Tetragonal NaGaH4 from first principles

NaGaH4 was modelled from NaBH4 (P-421c) by replacing B by Ga.

Method
Structure relaxed by PBEsol in the program GPAW. Also run on that structure: G0W0@PBE (VASP) and mBJ (VASP). Relaxed separately: the machine-learned potential MACE-MPA-0.

Computing times, on virtual CPUs of a shared server
Method | k-points | One run
PBEsol (GPAW) | 6×6×5 | 50 s on 2 CPUs
mBJ (VASP) | 6×6×5 | not given
HSE06@PBE (GPAW) | 4×4×3 | 79 s on 2 CPUs
G0W0@PBE (VASP) | 3×3×2 | not given
MACE-MPA-0 | n/a | under 1 s on 1 CPU
One run is the wall time to compute the 12-atom cell from scratch, at fixed geometry with those k-points, plus any analysis of its bands, orbitals and charges, which differs between methods.

A machine-learned potential finds that this structure, once disturbed, distorts and gains at least 28 meV per atom. Relaxed with PBEsol (Quantum ESPRESSO) in place of PBEsol (GPAW), this cell has a mean distance from the B site to its 4 nearest neighbours of 1.59 Å in place of 1.63 Å, so its geometry is uncertain. The G0W0@PBE k-mesh misses a band edge, which was reached by a step of 0.08 eV along the PBEsol bands. In PBEsol, the conduction edge lies off the points of symmetry and was only roughly located, which at times puts the electron mass 10% or more off.

Properties
Property | Method and value
Band gap (eV) | PBEsol gives 3.56, G0W0@PBE gives 5.96, mBJ gives 6.04
Formation energy (eV/atom) | PBEsol gives −0.048, MACE-MPA-0 gives −0.143
Volume per atom (Å³) | PBEsol gives 12.23, MACE-MPA-0 gives 13.11
Harmonic-mean electron mass (m_e) | PBEsol gives 0.417, mBJ gives 0.559
Harmonic-mean hole mass (m_e) | PBEsol gives 0.76, mBJ gives 1.25
Highest TO phonon at Γ (cm⁻¹) | PBEsol gives 1846, MACE-MPA-0 gives 1789

In PBEsol the gap is indirect; the valence edge is mainly H s and Ga p. In Quantum ESPRESSO, PBEsol gives a formation energy of −0.091 eV/atom.

Stability
At 0 K, PBEsol finds it unstable, with imaginary vibration at the zone centre (down to 304i cm⁻¹).

Structure
Tetragonal, P42/nmc (No. 137, origin choice 1), with a = 4.889 Å, c = 6.141 Å
H 8g (0, 0.272, 0.348)
Ga 2b (0, 0, 1/2)
Na 2a (0, 0, 0)

Na has 4 H at 2.51 Å; Ga has 4 H at 1.63 Å.